Relaxed structures: Cd6Zn4Se2TeS7

In Cd6Zn4Se2TeS7, every Cd atom was replaced by Mg, Hg or Pb. Each began in the structure of Cd6Zn4Se2TeS7, and the atoms and the lattice relaxed within its symmetry.

Cd6Zn4Se2TeS7 (Pm), relaxed in r2SCAN (VASP):
{"group": "Pm", "cell": {"a": 7.063, "b": 4.088, "c": 17.129, "beta": 97.75}, "sites": [["Cd", "1a", 0.0237, 0, 0.0067], ["Cd", "1a", 0.1988, 0, 0.612], ["Cd", "1a", 0.7972, 0, 0.3861], ["Cd", "1b", 0.296, 0.5, 0.3925], ["Cd", "1b", 0.4809, 0.5, 0.0155], ["Cd", "1b", 0.7067, 0.5, 0.6079], ["S", "1a", 0.0582, 0, 0.1569], ["S", "1a", 0.2491, 0, 0.7613], ["S", "1a", 0.4435, 0, 0.338], ["S", "1b", 0.1459, 0.5, 0.9427], ["S", "1b", 0.5521, 0.5, 0.1634], ["S", "1b", 0.7563, 0.5, 0.7571], ["S", "1b", 0.9474, 0.5, 0.333], ["Se", "1a", 0.8482, 0, 0.5415], ["Se", "1b", 0.3474, 0.5, 0.5476], ["Te", "1a", 0.6475, 0, 0.9442], ["Zn", "1a", 0.3992, 0, 0.2016], ["Zn", "1a", 0.5965, 0, 0.7916], ["Zn", "1b", 0.102, 0.5, 0.8043], ["Zn", "1b", 0.9033, 0.5, 0.1961]]}

Mg6Zn4Se2TeS7 (Pm), relaxed in PBEsol (VASP):
{"group": "Pm", "cell": {"a": 6.901, "b": 3.993, "c": 16.619, "beta": 97.7}, "sites": [["Mg", "1a", 0.0276, 0, 0.0058], ["Mg", "1a", 0.1987, 0, 0.6086], ["Mg", "1a", 0.7976, 0, 0.3871], ["Mg", "1b", 0.2952, 0.5, 0.3928], ["Mg", "1b", 0.4759, 0.5, 0.0145], ["Mg", "1b", 0.7055, 0.5, 0.6044], ["S", "1a", 0.0584, 0, 0.1551], ["S", "1a", 0.2462, 0, 0.7573], ["S", "1a", 0.4459, 0, 0.3444], ["S", "1b", 0.1459, 0.5, 0.9463], ["S", "1b", 0.5519, 0.5, 0.1618], ["S", "1b", 0.7557, 0.5, 0.7527], ["S", "1b", 0.9484, 0.5, 0.3382], ["Se", "1a", 0.8494, 0, 0.5422], ["Se", "1b", 0.3483, 0.5, 0.5484], ["Te", "1a", 0.6492, 0, 0.9463], ["Zn", "1a", 0.4006, 0, 0.204], ["Zn", "1a", 0.5952, 0, 0.79], ["Zn", "1b", 0.101, 0.5, 0.8033], ["Zn", "1b", 0.9035, 0.5, 0.1969]]}

Hg6Zn4Se2TeS7 (Pm), relaxed in PBEsol (VASP):
{"group": "Pm", "cell": {"a": 7.06, "b": 4.059, "c": 17.147, "beta": 97.99}, "sites": [["Hg", "1a", 0.0184, 0, 0.0071], ["Hg", "1a", 0.1956, 0, 0.6139], ["Hg", "1a", 0.7955, 0, 0.3838], ["Hg", "1b", 0.297, 0.5, 0.3949], ["Hg", "1b", 0.4836, 0.5, 0.0191], ["Hg", "1b", 0.7103, 0.5, 0.6101], ["S", "1a", 0.0577, 0, 0.1563], ["S", "1a", 0.2503, 0, 0.7624], ["S", "1a", 0.4414, 0, 0.3364], ["S", "1b", 0.1484, 0.5, 0.9424], ["S", "1b", 0.5532, 0.5, 0.1648], ["S", "1b", 0.7578, 0.5, 0.7586], ["S", "1b", 0.9492, 0.5, 0.3309], ["Se", "1a", 0.8469, 0, 0.5394], ["Se", "1b", 0.3485, 0.5, 0.5481], ["Te", "1a", 0.6439, 0, 0.9423], ["Zn", "1a", 0.3968, 0, 0.2009], ["Zn", "1a", 0.5956, 0, 0.789], ["Zn", "1b", 0.1046, 0.5, 0.8048], ["Zn", "1b", 0.9051, 0.5, 0.1949]]}

Pb6Zn4Se2TeS7 (Pm), relaxed in PBEsol (VASP):
{"group": "Pm", "cell": {"a": 6.944, "b": 4.025, "c": 18.028, "beta": 97.23}, "sites": [["Pb", "1a", 0.0658, 0, 0.9788], ["Pb", "1a", 0.213, 0, 0.3717], ["Pb", "1a", 0.9559, 0, 0.5923], ["Pb", "1b", 0.4554, 0.5, 0.5953], ["Pb", "1b", 0.6008, 0.5, 0.9699], ["Pb", "1b", 0.7187, 0.5, 0.3747], ["S", "1a", 0.3141, 0, 0.6762], ["S", "1a", 0.7046, 0, 0.8404], ["S", "1a", 0.846, 0, 0.243], ["S", "1b", 0.2064, 0.5, 0.8484], ["S", "1b", 0.3361, 0.5, 0.2465], ["S", "1b", 0.8182, 0.5, 0.6742], ["S", "1b", 0.9466, 0.5, 0.0665], ["Se", "1a", 0.5788, 0, 0.466], ["Se", "1b", 0.0819, 0.5, 0.4665], ["Te", "1a", 0.4507, 0, 0.0683], ["Zn", "1a", 0.3566, 0, 0.8063], ["Zn", "1a", 0.4996, 0, 0.214], ["Zn", "1b", 0.8616, 0.5, 0.8038], ["Zn", "1b", 0.9891, 0.5, 0.1971]]}

Hg6Zn4Se2TeS7 (Pm), held on the lattice of Cd6Zn4Se2TeS7, relaxed in r2SCAN (VASP):
{"group": "Pm", "cell": {"a": 7.063, "b": 4.088, "c": 17.129, "beta": 97.75}, "sites": [["Hg", "1a", 0.0196, 0, 0.0064], ["Hg", "1a", 0.1925, 0, 0.6137], ["Hg", "1a", 0.7952, 0, 0.3807], ["Hg", "1b", 0.3001, 0.5, 0.3975], ["Hg", "1b", 0.4851, 0.5, 0.0198], ["Hg", "1b", 0.7156, 0.5, 0.6103], ["S", "1a", 0.0574, 0, 0.1562], ["S", "1a", 0.2481, 0, 0.7627], ["S", "1a", 0.4398, 0, 0.3365], ["S", "1b", 0.1492, 0.5, 0.9418], ["S", "1b", 0.5531, 0.5, 0.1658], ["S", "1b", 0.7561, 0.5, 0.7591], ["S", "1b", 0.9523, 0.5, 0.3303], ["Se", "1a", 0.8455, 0, 0.5377], ["Se", "1b", 0.3506, 0.5, 0.5501], ["Te", "1a", 0.6438, 0, 0.9426], ["Zn", "1a", 0.3957, 0, 0.2011], ["Zn", "1a", 0.5932, 0, 0.7892], ["Zn", "1b", 0.102, 0.5, 0.8045], ["Zn", "1b", 0.9052, 0.5, 0.1943]]}

Hg6Zn4Se2TeS7 (Pm), held on the lattice of Cd6Zn4Se2TeS7, relaxed in PBEsol (VASP):
{"group": "Pm", "cell": {"a": 7.012, "b": 4.057, "c": 16.99, "beta": 97.79}, "sites": [["Hg", "1a", 0.019, 0, 0.0067], ["Hg", "1a", 0.1936, 0, 0.6138], ["Hg", "1a", 0.7957, 0, 0.382], ["Hg", "1b", 0.299, 0.5, 0.3959], ["Hg", "1b", 0.4842, 0.5, 0.0195], ["Hg", "1b", 0.7129, 0.5, 0.6103], ["S", "1a", 0.0577, 0, 0.1564], ["S", "1a", 0.2489, 0, 0.7628], ["S", "1a", 0.4406, 0, 0.3367], ["S", "1b", 0.1485, 0.5, 0.9425], ["S", "1b", 0.5538, 0.5, 0.1657], ["S", "1b", 0.7573, 0.5, 0.7592], ["S", "1b", 0.9511, 0.5, 0.3309], ["Se", "1a", 0.8454, 0, 0.5384], ["Se", "1b", 0.3493, 0.5, 0.5492], ["Te", "1a", 0.6434, 0, 0.9422], ["Zn", "1a", 0.3966, 0, 0.2005], ["Zn", "1a", 0.5942, 0, 0.7884], ["Zn", "1b", 0.1035, 0.5, 0.8045], ["Zn", "1b", 0.9055, 0.5, 0.1942]]}
